RuCo7Ni4 (P3m1)

The starting structure is that of Co (P6_3/mmc), with 1/3 of the Co replaced by Ni and 1/12 of the Co replaced by Ru in one ordered arrangement.

How was it computed?
PBEsol: plane-wave DFT (VASP), gave the structure
MACE-MPA-0: machine-learned potential, relaxed for itself
r2SCAN: meta-GGA DFT (Quantum ESPRESSO), at the PBEsol geometry
r2SCAN-L: meta-GGA DFT (VASP), at the PBEsol geometry

Computing times, on virtual CPUs of a shared Intel Xeon server
Method | k-points | One run
PBEsol (VASP) | 14×14×1 | not given
r2SCAN (Quantum ESPRESSO) | 14×14×1 | 9.2 min on 16 CPUs
r2SCAN-L (VASP) | 14×14×1 | not given
v2-sregTM (VASP) | 14×14×1 | not given
MACE-MPA-0 | n/a | under 1 s on 1 CPU
One run is the wall time to compute the 12-atom cell from scratch, at fixed geometry with those k-points, plus any analysis of its bands, orbitals and charges, which differs between methods.

r2SCAN-L is an orbital-free form of r2SCAN, which takes the density's Laplacian in place of the kinetic energy density. The density of states is a broadened average over interpolated bands, and can be 20% or more from the value at the Fermi level itself. The spins were started parallel, and another order may lie lower.

Where are the atoms?
data_RuCo7Ni4
_symmetry_space_group_name_H-M 'P3m1'
_symmetry_Int_Tables_number 156
_cell_length_a 2.492
_cell_length_b 2.492
_cell_length_c 23.864
_cell_angle_alpha 90
_cell_angle_beta 90
_cell_angle_gamma 120
loop_
_atom_site_label
_atom_site_fract_x
_atom_site_fract_y
_atom_site_fract_z
Co1 0.3333 0.6667 0.123
Co2 0.3333 0.6667 0.2881
Co3 0 0 0.5465
Co4 0.3333 0.6667 0.6287
Co5 0 0 0.71
Co6 0 0 0.8763
Co7 0.3333 0.6667 0.957
Ni1 0 0 0.0402
Ni2 0 0 0.2056
Ni3 0 0 0.3711
Ni4 0.3333 0.6667 0.7931
Ru1 0.3333 0.6667 0.4604

What does the calculation predict?
Formation energy (eV/atom): PBEsol gives 0.051, MACE-MPA-0 gives 0.056
Bulk modulus (GPa): MACE-MPA-0 gives 208
Density of states within 0.4 eV of E_F (states/eV per atom): PBEsol gives 1.12, r2SCAN gives 0.87, r2SCAN-L gives 1.01

In Quantum ESPRESSO, PBEsol converged to another spin state.

What is known of its stability?
At 0 K, MACE-MPA-0 finds no imaginary vibration at the zone centre. In PBEsol it is unstable against its elements.